Relaxed structures from a DFT study of S on Te's site in As2Te3 (C2/m)

They can include metastable forms and reference structures, such as a clean host or a free molecule. Learned potentials proposed many of the starting structures, and made any amorphous part.

A periodic cell (As20STe29), relaxed in r2SCAN+rVV10:
50
Lattice="-0.8559 0 9.9521 7.3066 -10.0542 0.0239 7.3066 10.0542 0.0239" pbc="T T T"
Te 5.361 -6.067 0.349
Te 5.461 -2.039 0.375
Te 12.648 -0.004 0.396
Te 5.458 2.04 0.377
Te 5.36 6.069 0.352
As 10.15 -4.043 1.423
As 2.948 -1.912 1.376
As 10.118 0 1.389
As 2.946 1.916 1.382
As 10.154 4.041 1.424
Te 7.452 -4.075 2.727
Te 7.406 0.001 2.728
Te 7.457 4.077 2.729
Te 7.485 -8.08 2.755
Te 7.489 8.079 2.756
Te 3.686 -3.979 3.329
Te 3.687 3.983 3.33
Te 10.886 -2.02 3.384
Te 3.71 0 3.435
Te 10.893 2.016 3.379
As 8.494 -6.082 4.213
As 8.412 -2.027 4.209
As 1.217 0 4.247
As 8.419 2.024 4.208
As 8.495 6.081 4.215
As 5.254 -6.032 5.758
As 5.255 -2.001 5.814
As 12.612 0 5.797
As 5.255 2.005 5.815
As 5.261 6.033 5.762
Te 10.114 -0.001 6.537
Te 10.083 -4.024 6.617
Te 2.776 -2 6.629
Te 2.777 2.003 6.631
Te 10.078 4.03 6.614
Te 6.281 -4.042 7.246
Te 6.291 -8.058 7.278
Te 6.276 0.002 7.307
Te 6.283 4.04 7.251
Te 6.291 8.058 7.281
As 3.555 -4.042 8.559
As 10.855 -2.001 8.561
As 10.858 1.997 8.563
As 3.555 4.043 8.563
As 3.582 -0.002 8.694
Te 8.355 -6.101 9.617
Te 8.339 -2.034 9.601
Te 8.339 2.034 9.604
Te 8.357 6.1 9.622
S 1.464 0 9.766

A periodic cell (As20STe29, charge +2), relaxed in r2SCAN+rVV10:
50
Lattice="-0.8559 0 9.9521 7.3066 -10.0542 0.0239 7.3066 10.0542 0.0239" pbc="T T T"
S 2.041 -0.003 0.035
Te 5.362 -6.067 0.333
Te 5.365 6.064 0.329
Te 5.375 -2.017 0.449
Te 5.375 2.017 0.45
As 9.832 0 1.202
As 10.155 -4.001 1.466
As 2.823 -2.032 1.546
As 2.824 2.035 1.546
As 10.15 4.001 1.47
Te 7.434 -8.043 2.702
Te 7.685 -0.002 2.714
Te 7.436 8.045 2.703
Te 7.519 -4.05 2.846
Te 7.514 4.052 2.847
Te 11.037 -2.048 3.307
Te 11.028 2.047 3.316
Te 3.722 -4.001 3.413
Te 3.721 4 3.412
Te 3.544 0 3.534
As 1.044 0.003 4.22
As 8.483 -6.073 4.267
As 8.677 -2.043 4.325
As 8.665 2.037 4.326
As 8.485 6.074 4.268
As 5.128 -5.911 5.527
As 5.131 5.914 5.531
As 12.458 0.001 5.714
As 5.261 -2.026 5.827
As 5.26 2.025 5.83
Te 9.982 0 6.471
Te 10.046 -3.999 6.659
Te 2.789 -2.025 6.661
Te 2.787 2.025 6.662
Te 10.043 3.998 6.661
Te 6.101 -8.001 7.184
Te 6.217 -4.084 7.182
Te 6.214 4.085 7.186
Te 6.102 8.006 7.189
Te 6.144 -0.002 7.47
As 10.879 -2.186 8.486
As 10.879 2.187 8.489
As 3.71 -0.002 8.594
As 3.535 -3.897 8.662
As 3.534 3.896 8.661
Te 8.198 -2.131 9.613
Te 8.197 2.132 9.615
Te 8.297 -6.158 9.67
Te 13.448 0.006 9.73
Te 8.3 6.156 9.67

A periodic cell (As20STe29, charge +1, atomic moments summing to 0.6 μB), relaxed in r2SCAN+rVV10:
50
Lattice="-0.8559 0 9.9521 7.3066 -10.0542 0.0239 7.3066 10.0542 0.0239" pbc="T T T"
Te 5.414 -5.964 0.426
Te 5.391 -1.995 0.41
Te 5.389 1.996 0.399
Te 5.423 5.955 0.42
As 2.831 -1.917 1.346
As 9.826 0.005 1.302
As 2.843 1.946 1.359
As 10.096 -4.053 1.574
As 10.087 4.064 1.586
Te 7.291 -8.075 2.409
Te 7.294 8.081 2.375
Te 7.531 -3.998 2.857
Te 7.524 4.005 2.86
Te 7.725 0.004 2.957
Te 3.534 -3.912 3.349
Te 3.546 3.912 3.333
Te 11.112 -2.083 3.385
Te 11.114 2.089 3.394
Te 3.39 -0.008 3.498
As 0.832 -0.006 3.973
As 8.292 -6.173 4.098
As 8.279 6.182 4.086
As 8.838 -1.987 4.57
As 8.84 1.966 4.58
As 5.195 5.949 5.646
As 5.205 -5.943 5.65
As 12.518 0.012 5.724
As 5.311 -1.988 5.828
As 5.307 1.976 5.823
Te 9.992 -0.005 6.48
Te 2.798 -2.03 6.634
Te 2.793 2.014 6.623
Te 10.084 -4.033 6.683
Te 10.099 4.023 6.707
Te 6.175 -8.015 7.206
Te 6.282 -4.017 7.242
Te 6.266 4.007 7.235
Te 6.181 8.019 7.193
Te 6.353 -0.005 7.289
As 3.562 -3.917 8.617
As 3.491 -0.006 8.644
As 3.555 3.916 8.591
As 11.096 -2.152 8.748
As 11.049 2.171 8.732
Te 8.321 -6.097 9.611
Te 8.337 -2.038 9.644
Te 8.311 2.058 9.646
Te 8.317 6.09 9.614
S 1.413 -0.006 9.659
Te 12.626 -0.01 9.909

A periodic cell (As20STe29, charge +1, atomic moments summing to 0.7 μB), relaxed in r2SCAN+rVV10:
50
Lattice="-0.8559 0 9.9521 7.3066 -10.0542 0.0239 7.3066 10.0542 0.0239" pbc="T T T"
Te 5.379 -6.033 0.365
Te 5.396 -2.015 0.366
Te 12.679 0.019 0.404
Te 5.399 2.031 0.365
Te 5.376 6.048 0.364
As 10.134 -4.015 1.399
As 2.876 -1.969 1.365
As 10.142 0.001 1.424
As 2.916 1.993 1.431
As 10.144 4.017 1.413
Te 7.436 -4.061 2.722
Te 7.426 -0.006 2.706
Te 7.435 4.046 2.713
Te 7.445 8.054 2.747
Te 7.455 -8.058 2.764
Te 3.654 -3.987 3.298
Te 3.66 3.975 3.302
Te 10.885 -2.041 3.396
Te 3.647 -0.018 3.393
Te 10.887 2.022 3.397
As 8.471 -6.069 4.22
As 8.401 -2.03 4.207
As 1.169 -0.006 4.228
As 8.4 2.021 4.206
As 8.466 6.071 4.197
As 5.357 -6.029 5.788
As 5.286 -2.002 5.808
As 12.68 -0.003 5.833
As 5.245 2.003 5.799
As 5.351 6.046 5.795
Te 10.155 -4.004 6.599
Te 2.789 -2.031 6.578
Te 10.179 0.01 6.569
Te 2.755 2.039 6.6
Te 10.162 4.028 6.591
Te 6.332 -8.047 7.319
Te 6.313 -4.007 7.289
Te 6.259 0.015 7.286
Te 6.293 4.009 7.275
Te 6.338 8.057 7.329
As 3.555 4.047 8.541
As 3.572 -4.04 8.551
As 10.906 -1.994 8.605
As 10.888 2.012 8.586
As 3.445 -0.011 8.692
Te 8.347 -6.061 9.614
Te 8.36 -2.006 9.605
Te 8.351 1.993 9.602
Te 8.346 6.035 9.6
S 1.396 -0.04 9.726

A periodic cell (As20STe29), relaxed in r2SCAN+rVV10:
50
Lattice="-0.8559 0 9.9521 7.3066 -10.0542 0.0239 7.3066 10.0542 0.0239" pbc="T T T"
Te 5.409 -5.99 0.363
Te 5.373 -1.983 0.413
Te 12.722 -0.001 0.373
Te 5.374 1.985 0.415
Te 5.411 5.989 0.364
As 2.793 -1.977 1.396
As 10.205 -0.004 1.435
As 2.795 1.975 1.393
As 10.21 -4.051 1.454
As 10.207 4.048 1.456
Te 7.431 -8.018 2.697
Te 7.43 8.018 2.702
Te 7.498 -4.001 2.755
Te 7.514 -0.004 2.755
Te 7.499 3.998 2.76
S 3.29 0 3.226
Te 3.634 -3.96 3.395
Te 10.993 -2.031 3.416
Te 10.993 2.027 3.417
Te 3.63 3.961 3.392
As 1.263 0 4.098
As 8.455 -6.045 4.215
As 8.52 -2.004 4.247
As 8.52 1.997 4.248
As 8.46 6.042 4.216
As 5.274 -6.006 5.764
As 5.323 -1.976 5.782
As 12.548 0 5.768
As 5.331 1.977 5.785
As 5.284 6.007 5.767
Te 10.122 -4.065 6.641
Te 2.845 -1.98 6.569
Te 2.851 1.982 6.566
Te 10.113 4.064 6.64
Te 10.086 -0.001 6.651
Te 6.287 -8.039 7.202
Te 6.291 8.039 7.206
Te 6.314 -4.021 7.264
Te 6.308 -0.004 7.316
Te 6.317 4.02 7.27
As 3.588 -3.984 8.583
As 10.914 -2.036 8.599
As 3.599 -0.001 8.588
As 10.915 2.033 8.6
As 3.593 3.981 8.582
Te 8.352 -6.065 9.636
Te 1.029 -0.001 9.558
Te 8.347 6.063 9.639
Te 8.401 -2.024 9.668
Te 8.401 2.023 9.672

A periodic cell (As20STe29, charge +2), relaxed in r2SCAN+rVV10:
50
Lattice="-0.8559 0 9.9521 7.3066 -10.0542 0.0239 7.3066 10.0542 0.0239" pbc="T T T"
Te 12.649 0.081 0.304
Te 5.376 -6.07 0.423
Te 5.443 1.994 0.358
Te 5.478 6.083 0.395
Te 5.37 -1.991 0.507
As 2.769 -2.024 1.289
As 2.877 2.07 1.26
As 10.107 -0.015 1.395
As 10.286 -4.033 1.536
As 10.143 4.011 1.552
Te 7.22 8.014 2.502
Te 7.46 -8.102 2.7
Te 7.423 3.937 2.674
Te 7.515 -4.079 2.756
Te 7.466 -0.019 2.821
Te 3.447 -4.011 3.333
Te 10.983 -2.003 3.432
Te 10.956 2.082 3.395
Te 3.676 3.88 3.371
S 3.015 -0.258 4.147
As 8.227 6.059 4.084
As 8.498 -6.088 4.235
As 0.739 -0.127 4.236
As 8.503 -2.053 4.254
As 8.481 1.992 4.274
As 5.283 6.065 5.726
As 5.291 -5.981 5.753
As 5.705 -1.944 5.771
As 12.525 0.037 5.762
As 5.521 2.009 5.839
Te 3.037 -1.856 6.085
Te 10.115 -4.08 6.618
Te 10.056 0.015 6.601
Te 3.019 2.049 6.65
Te 10.121 4.206 6.638
Te 6.245 -7.998 7.217
Te 6.268 8.078 7.184
Te 6.38 -3.999 7.304
Te 6.376 4.101 7.289
Te 6.515 0.032 7.417
As 10.758 2.009 8.488
As 3.666 4.031 8.454
As 3.701 0.054 8.591
As 3.69 -4.107 8.746
As 10.949 -2.016 8.653
Te 1.115 0.025 9.416
Te 8.435 -6.04 9.617
Te 8.288 1.979 9.627
Te 8.394 6.094 9.594
Te 8.402 -2.086 9.727

A periodic cell (As20STe29, charge -2), relaxed in r2SCAN+rVV10:
50
Lattice="-0.8559 0 9.9521 7.3066 -10.0542 0.0239 7.3066 10.0542 0.0239" pbc="T T T"
Te 5.45 -5.914 0.344
Te 12.864 0.001 0.265
Te 5.452 5.917 0.343
Te 5.425 -1.935 0.395
Te 5.422 1.943 0.396
As 10.227 -4.115 1.292
As 10.224 4.117 1.294
As 10.411 -0.002 1.433
As 2.943 -1.721 1.619
As 2.939 1.726 1.615
Te 7.402 -8.001 2.714
Te 7.408 8.007 2.717
Te 7.609 -3.97 2.895
Te 7.745 0 2.915
Te 7.61 3.972 2.899
S 3.487 0.003 3.077
Te 3.737 -3.899 3.445
Te 11.288 -2.033 3.423
Te 11.286 2.034 3.428
Te 3.732 3.9 3.444
As 8.546 -6.072 4.256
As 8.551 6.074 4.259
As 8.824 -2.006 4.357
As 0.245 0.003 4.375
As 8.822 2.004 4.361
As 12.422 0.003 5.296
As 5.223 -5.962 5.676
As 5.146 -1.999 5.714
As 5.142 1.998 5.712
As 5.227 5.964 5.676
Te 10.087 -4.054 6.613
Te 2.689 -1.964 6.637
Te 2.685 1.967 6.637
Te 10.083 4.056 6.615
Te 9.752 0 6.886
Te 6.215 -8.062 6.982
Te 6.215 8.065 6.983
Te 6.274 -3.94 7.184
Te 6.126 0.001 7.244
Te 6.274 3.938 7.182
As 10.954 -1.95 8.428
As 10.949 1.954 8.425
As 3.549 0.001 8.523
As 3.624 3.901 8.649
As 3.625 -3.898 8.653
Te 8.374 -6.045 9.648
Te 1.014 -0.001 9.639
Te 8.502 -2.009 9.712
Te 8.499 2.008 9.714
Te 8.374 6.045 9.652

A periodic cell (As20STe29, charge -1, atomic moments summing to 0.6 μB), relaxed in r2SCAN+rVV10:
50
Lattice="-0.8559 0 9.9521 7.3066 -10.0542 0.0239 7.3066 10.0542 0.0239" pbc="T T T"
Te 5.416 -5.94 0.318
Te 12.821 0 0.284
Te 5.419 5.946 0.319
Te 5.406 -1.956 0.406
Te 5.404 1.964 0.404
As 10.206 -4.12 1.309
As 10.203 4.12 1.312
As 10.381 -0.003 1.492
As 2.93 -1.731 1.618
As 2.927 1.738 1.613
Te 7.374 -8.04 2.718
Te 7.38 8.039 2.726
Te 7.566 -4 2.827
Te 7.685 0 2.847
Te 7.57 4.001 2.836
S 3.452 0.005 3.091
Te 3.696 -3.907 3.431
Te 11.188 -2.039 3.417
Te 11.192 2.036 3.424
Te 3.69 3.908 3.429
As 8.506 -6.064 4.242
As 8.719 -2.012 4.3
As 8.723 2.007 4.306
As 8.514 6.063 4.251
As 0.371 0.003 4.392
As 12.502 0.007 5.5
As 5.256 -5.947 5.697
As 5.276 -1.982 5.75
As 5.267 5.952 5.701
As 5.279 1.982 5.751
Te 10.108 -4.066 6.587
Te 2.784 -1.948 6.584
Te 2.787 1.951 6.584
Te 10.099 4.069 6.592
Te 9.937 0.001 6.732
Te 6.263 -8.044 7.048
Te 6.268 8.05 7.049
Te 6.313 -3.97 7.235
Te 6.317 3.97 7.236
Te 6.263 0 7.299
As 10.924 -2.003 8.494
As 10.918 2.007 8.496
As 3.576 -3.914 8.603
As 3.549 0 8.571
As 3.577 3.917 8.6
Te 8.362 -6.045 9.613
Te 1.026 -0.002 9.586
Te 8.363 6.044 9.619
Te 8.463 -2.002 9.701
Te 8.46 2.002 9.703

A periodic cell (As20STe29), relaxed in r2SCAN+rVV10:
50
Lattice="-0.8559 0 9.9521 7.3066 -10.0542 0.0239 7.3066 10.0542 0.0239" pbc="T T T"
Te 5.396 -1.983 0.348
Te 5.396 1.995 0.343
Te 5.437 -6.018 0.376
Te 12.735 -0.003 0.408
Te 5.434 6.015 0.365
As 10.213 -4.001 1.421
As 2.884 -2.051 1.383
As 10.201 -0.002 1.424
As 2.882 2.056 1.374
As 10.213 3.992 1.429
Te 7.469 -8.028 2.72
Te 7.481 -4.003 2.745
Te 7.489 0 2.746
Te 7.474 8.033 2.724
Te 7.486 4.009 2.75
Te 3.672 -4.032 3.413
Te 10.976 -2.003 3.44
Te 3.656 0.004 3.381
Te 10.975 2.004 3.442
Te 3.665 4.035 3.4
As 8.472 -6.023 4.213
As 8.501 -2.008 4.244
As 1.175 0.004 4.178
As 8.498 2.007 4.248
As 8.478 6.026 4.219
As 5.144 -1.835 5.725
As 5.155 1.815 5.731
As 5.291 -5.973 5.789
As 12.642 0.002 5.825
As 5.284 5.977 5.782
Te 10.122 -4.021 6.633
Te 2.693 -2.015 6.62
Te 2.694 2.014 6.611
Te 10.13 4.025 6.643
Te 10.173 0.005 6.654
S 5.896 -0.001 7.014
Te 6.256 -3.88 7.196
Te 6.253 3.884 7.193
Te 6.304 -7.999 7.276
Te 6.299 7.997 7.272
As 3.481 -0.003 8.505
As 3.632 -4.004 8.584
As 10.93 -2.011 8.593
As 10.936 2.012 8.59
As 3.631 3.997 8.563
Te 8.392 -6.007 9.639
Te 8.39 -1.983 9.616
Te 1.034 -0.003 9.641
Te 8.396 1.991 9.62
Te 8.393 6.007 9.646

A periodic cell (As20STe29, charge +2), relaxed in r2SCAN+rVV10:
50
Lattice="-0.8559 0 9.9521 7.3066 -10.0542 0.0239 7.3066 10.0542 0.0239" pbc="T T T"
Te 5.485 -5.982 0.342
Te 5.391 -1.973 0.326
Te 5.426 5.946 0.323
Te 12.784 -0.075 0.368
Te 5.281 1.992 0.409
As 10.175 -4.053 1.309
As 2.892 -2.017 1.327
As 10.268 0.038 1.385
As 2.774 2.062 1.41
As 10.25 3.952 1.354
Te 7.44 -8.073 2.78
Te 7.539 -3.915 2.85
Te 7.674 3.998 2.944
Te 7.558 7.922 2.877
Te 7.672 -0.025 2.975
Te 3.603 4.005 3.343
Te 3.649 0.005 3.361
Te 11.21 1.989 3.445
Te 3.904 -4.06 3.513
Te 11.223 -2.022 3.539
As 8.43 -6.043 4.253
As 1.189 -0.024 4.258
As 8.658 -2.05 4.433
As 8.761 2.012 4.399
As 8.646 6.029 4.441
As 4.825 -2.304 5.356
As 4.891 1.963 5.432
As 4.889 6.35 5.393
As 5.203 -6.073 5.731
As 12.494 0.049 5.723
Te 2.548 -2.075 6.609
Te 2.548 2.012 6.613
Te 9.931 -4.043 6.664
Te 10.079 0.023 6.72
Te 10.061 3.961 6.703
Te 6.13 -3.93 7.056
S 6.209 1.063 7.135
Te 6.161 7.98 7.08
Te 6.283 3.489 7.205
Te 6.243 -8.052 7.273
As 3.623 -3.999 8.548
As 3.631 3.947 8.547
As 10.926 -2.037 8.559
As 3.548 0.101 8.557
As 11.065 2.009 8.599
Te 8.335 -5.984 9.637
Te 8.383 -1.958 9.629
Te 1.088 -0.063 9.569
Te 8.436 1.972 9.722
Te 8.391 5.971 9.668

A periodic cell (As20STe29, charge -2), relaxed in r2SCAN+rVV10:
50
Lattice="-0.8559 0 9.9521 7.3066 -10.0542 0.0239 7.3066 10.0542 0.0239" pbc="T T T"
Te 5.374 -6.046 0.388
Te 5.431 -2.001 0.411
Te 12.677 0.003 0.41
Te 5.431 2.013 0.422
Te 5.369 6.054 0.395
As 10.113 -4.018 1.377
As 2.896 -2.054 1.408
As 10.141 -0.001 1.434
As 2.898 2.052 1.434
As 10.124 4.027 1.379
Te 7.452 -8.047 2.707
Te 7.456 8.04 2.714
Te 7.401 -4.006 2.781
Te 7.446 0 2.779
Te 7.41 4.005 2.798
Te 3.599 -4.02 3.397
Te 10.923 -2.013 3.404
Te 3.625 -0.002 3.369
Te 10.929 2.013 3.401
Te 3.59 4.022 3.406
As 8.394 -6.043 4.198
As 8.458 -2.012 4.231
As 1.149 0 4.161
As 8.467 2.019 4.239
As 8.411 6.051 4.206
As 5.379 -6.042 5.837
As 12.602 -0.023 5.816
As 5.395 6.018 5.848
As 5.481 -1.78 5.929
As 5.444 1.782 5.904
Te 10.197 -4.049 6.594
Te 2.956 -1.973 6.584
Te 10.129 -0.002 6.627
Te 2.923 1.98 6.597
Te 10.186 4.049 6.598
S 6.141 0.044 7.211
Te 6.305 -8.08 7.259
Te 6.366 -3.995 7.261
Te 6.367 3.988 7.263
Te 6.321 8.071 7.28
As 3.684 -3.995 8.576
As 10.897 -2.015 8.599
As 3.544 0.011 8.603
As 10.895 2.006 8.603
As 3.669 3.997 8.584
Te 8.391 -6.062 9.604
Te 8.335 -1.995 9.597
Te 1.084 0.002 9.604
Te 8.342 1.991 9.603
Te 8.399 6.057 9.6

A periodic cell (As20STe29, charge +2), relaxed in r2SCAN+rVV10:
50
Lattice="-0.8559 0 9.9521 7.3066 -10.0542 0.0239 7.3066 10.0542 0.0239" pbc="T T T"
Te 5.312 -2.021 0.32
Te 5.389 6.09 0.328
Te 5.389 -6.038 0.434
Te 12.687 0.119 0.464
As 2.091 2 0.583
Te 4.66 2.017 0.684
As 2.82 -2.239 1.425
As 10.092 0.127 1.415
As 10.106 3.946 1.38
As 10.23 -3.744 1.486
Te 7.392 4 2.633
Te 7.409 0.031 2.662
Te 8.209 -7.993 2.871
Te 7.605 -4.028 3.003
Te 7.551 8.119 2.998
Te 3.575 -4.029 3.307
Te 10.958 -1.914 3.381
Te 10.8 2.042 3.447
Te 4.051 4.115 3.508
S 3.802 -0.214 3.648
As 8.289 2.031 4.197
As 8.472 -1.895 4.276
As 8.391 5.995 4.261
As 1.794 -0.137 4.506
As 8.933 -5.813 4.589
As 4.994 -1.815 5.465
As 5.043 5.739 5.472
As 5.072 1.982 5.696
As 5.381 -6.022 5.762
As 12.726 0.088 5.825
Te 9.968 -3.984 6.626
Te 2.618 -2.057 6.606
Te 10.217 0.051 6.614
Te 2.615 2.032 6.605
Te 10.182 4.04 6.569
Te 6.223 -3.894 7.151
Te 5.995 -0.046 7.213
Te 6.091 3.954 7.183
Te 6.306 8.04 7.223
Te 6.35 -7.979 7.335
As 3.328 -0.134 8.515
As 3.714 -4.134 8.597
As 10.935 2.044 8.561
As 3.429 4.136 8.588
As 11.041 -1.816 8.659
Te 0.574 -0.352 9.182
Te 8.067 -5.681 9.394
Te 8.364 2.028 9.544
Te 8.343 5.992 9.636
Te 8.395 -1.939 9.652

A periodic cell (As20STe29), relaxed in r2SCAN+rVV10:
50
Lattice="-0.8559 0 9.9521 7.3066 -10.0542 0.0239 7.3066 10.0542 0.0239" pbc="T T T"
Te 5.393 -6.003 0.376
Te 5.38 -1.991 0.429
Te 12.704 0.005 0.369
Te 5.387 1.99 0.415
Te 5.394 6.009 0.353
As 2.793 -1.989 1.392
As 10.196 0.018 1.437
As 2.809 1.978 1.395
As 10.204 -4.059 1.464
As 10.185 4.063 1.459
Te 7.393 8.039 2.638
Te 7.411 -8.03 2.659
Te 7.434 4.002 2.708
Te 7.479 -4.001 2.754
Te 7.481 -0.008 2.764
S 3.276 -0.008 3.265
Te 3.569 -3.972 3.398
Te 10.982 -2.027 3.414
Te 10.941 2.043 3.412
Te 3.615 3.953 3.397
As 1.25 -0.002 4.083
As 8.422 -6.059 4.19
As 8.464 2.012 4.227
As 8.367 6.054 4.175
As 8.514 -2.006 4.252
As 5.35 -6.01 5.813
As 5.418 -1.992 5.838
As 12.54 0.002 5.759
As 5.376 1.977 5.818
As 5.286 6.026 5.768
Te 10.12 -4.069 6.633
Te 2.914 -1.992 6.557
Te 10.072 0.009 6.631
Te 2.887 1.978 6.577
Te 10.165 4.072 6.625
Te 6.305 -8.065 7.231
Te 6.288 8.056 7.206
Te 6.332 4.035 7.285
Te 6.37 -4.036 7.356
Te 6.373 0.003 7.379
As 3.616 -3.981 8.59
As 10.875 -2.026 8.593
As 3.619 -0.014 8.588
As 10.881 2.045 8.59
As 3.603 3.983 8.573
Te 1.051 -0.007 9.547
Te 8.364 -6.079 9.648
Te 8.363 6.083 9.622
Te 8.375 -2.029 9.673
Te 8.374 2.027 9.668

A periodic cell (As20STe29, charge -1, atomic moments summing to 0.6 μB), relaxed in r2SCAN+rVV10:
50
Lattice="-0.8559 0 9.9521 7.3066 -10.0542 0.0239 7.3066 10.0542 0.0239" pbc="T T T"
Te 5.402 -2.005 0.294
Te 5.384 2.004 0.291
Te 5.396 -6.02 0.384
Te 12.734 -0.006 0.387
Te 5.393 6.004 0.364
As 2.873 -2.135 1.276
As 2.861 2.104 1.264
As 10.212 -3.97 1.385
As 10.208 3.988 1.371
As 10.204 0.009 1.465
Te 7.503 0.011 2.711
Te 7.432 -4.021 2.777
Te 7.422 4.006 2.766
Te 7.442 -8.095 2.874
Te 7.428 8.077 2.864
Te 3.636 -4.017 3.401
Te 10.937 -2.003 3.434
Te 10.948 2.015 3.436
Te 3.66 4.012 3.403
S 3.921 0.053 3.854
As 8.444 -2.016 4.229
As 8.456 2.018 4.233
As 8.488 -6.027 4.264
As 8.462 6.012 4.253
As 0.821 -0.018 4.499
As 4.783 -1.618 5.197
As 4.846 1.785 5.336
As 5.243 6.028 5.735
As 5.36 -6.044 5.801
As 12.86 -0.012 5.775
Te 10.077 -4.012 6.633
Te 2.586 -2.021 6.612
Te 2.564 2.018 6.622
Te 10.161 4.01 6.608
Te 10.16 -0.003 6.655
Te 6.06 0.014 6.944
Te 6.162 3.992 7.13
Te 6.256 -4.033 7.22
Te 6.312 -8.06 7.334
Te 6.28 7.993 7.302
As 3.517 -0.012 8.446
As 3.771 -4.037 8.473
As 10.898 -1.941 8.543
As 10.905 1.943 8.531
As 3.692 4.02 8.476
Te 1.02 -0.014 9.602
Te 8.37 1.997 9.637
Te 8.365 6.016 9.64
Te 8.345 -6.031 9.655
Te 8.362 -1.99 9.653

A periodic cell (As40STe59, charge +2), relaxed in r2SCAN+rVV10:
100
Lattice="-14.6132 0 -0.0479 -6.4507 10.0542 -9.9761 -6.4507 -10.0542 -9.9761" pbc="T T T"
Te -14.838 0.05 -19.58
As -17.41 0.006 -18.54
Te -12.081 2.095 -17.151
Te -19.997 0.026 -17.099
Te -12.643 -1.981 -16.99
Te -16.474 -2.013 -16.593
Te -16.444 2.006 -16.618
S -23.785 -0.15 -16.363
As -11.654 -4.035 -15.599
As -18.93 -2.011 -15.635
As -18.879 2.014 -15.584
As -11.173 -0.124 -15.416
As -11.433 4.242 -15.331
As -22.564 -1.93 -14.558
As -15.114 -0.034 -14.394
As -22.467 1.888 -14.423
As -15.12 4.008 -14.395
As -15.096 -4.042 -14.345
Te -10.271 6.046 -13.372
Te -10.261 -6.02 -13.327
Te -17.539 -4.033 -13.296
Te -10.328 -2.033 -13.348
Te -17.549 -0.009 -13.333
Te -10.262 1.994 -13.273
Te -17.548 4.024 -13.344
Te -21.405 -3.959 -12.977
Te -21.373 3.919 -13.017
Te -21.375 -0.083 -12.931
Te -14.03 1.99 -12.907
Te -14.057 -6.047 -12.832
Te -14.033 -2.007 -12.838
Te -14.004 5.983 -12.847
As -16.622 1.988 -11.465
As -9.377 -8.027 -11.388
As -16.613 -5.966 -11.416
As -9.283 -4.069 -11.352
As -16.601 -1.98 -11.398
As -9.326 -0.019 -11.365
As -9.299 3.994 -11.373
As -16.558 5.963 -11.379
As -9.202 8.131 -11.306
Te -19.247 -5.896 -10.495
Te -19.177 2.018 -10.402
Te -11.909 -8.033 -10.29
Te -11.872 -4.019 -10.288
Te -19.165 -2.018 -10.314
Te -11.871 0.008 -10.269
Te -11.842 4.021 -10.295
Te -19.15 6.022 -10.321
Te -11.83 8.052 -10.322
Te -15.646 -3.988 -9.666
Te -15.664 0.027 -9.677
Te -8.348 1.994 -9.682
Te -15.655 3.993 -9.666
Te -15.687 8.034 -9.695
Te -8.369 -6.021 -9.625
Te -8.353 -2.03 -9.643
Te -8.317 6.042 -9.643
Te -15.931 -8.07 -9.509
As -18.608 -8.148 -9.312
As -10.911 -6.011 -8.571
As -10.912 -2.01 -8.583
As -18.21 0.064 -8.625
As -10.887 2.016 -8.552
As -18.213 3.96 -8.619
As -10.888 6.058 -8.604
As -18.229 7.899 -8.604
As -18.157 -3.843 -8.535
Te -6.224 4 -7.155
Te -13.501 6.027 -7.165
Te -13.525 -6.046 -7.143
Te -13.502 -1.977 -7.121
Te -6.215 0.045 -7.133
Te -13.459 2.019 -7.105
Te -6.16 -3.948 -6.97
Te -17.284 -1.947 -6.695
Te -17.311 2.011 -6.677
Te -17.362 6.064 -6.738
Te -10.016 -4.022 -6.615
Te -9.941 -0.002 -6.628
Te -9.95 4.041 -6.621
Te -17.189 -5.992 -6.474
As -12.48 -4.016 -5.654
As -5.117 -1.898 -5.585
As -12.372 0.023 -5.587
As -5.147 2.044 -5.618
As -12.397 4.037 -5.615
As -16.103 -4.294 -4.65
As -8.584 -2.035 -4.394
As -8.673 2.008 -4.449
As -15.976 4.034 -4.407
As -15.825 0.055 -4.277
Te -11.038 -2.033 -3.406
Te -11.091 2.024 -3.427
Te -3.704 0.025 -3.32
Te -14.758 -1.912 -2.804
Te -7.657 0.007 -2.82
Te -14.869 2.133 -2.845
As -10.258 -0.121 -1.552
Te -13.025 -0.214 -0.795
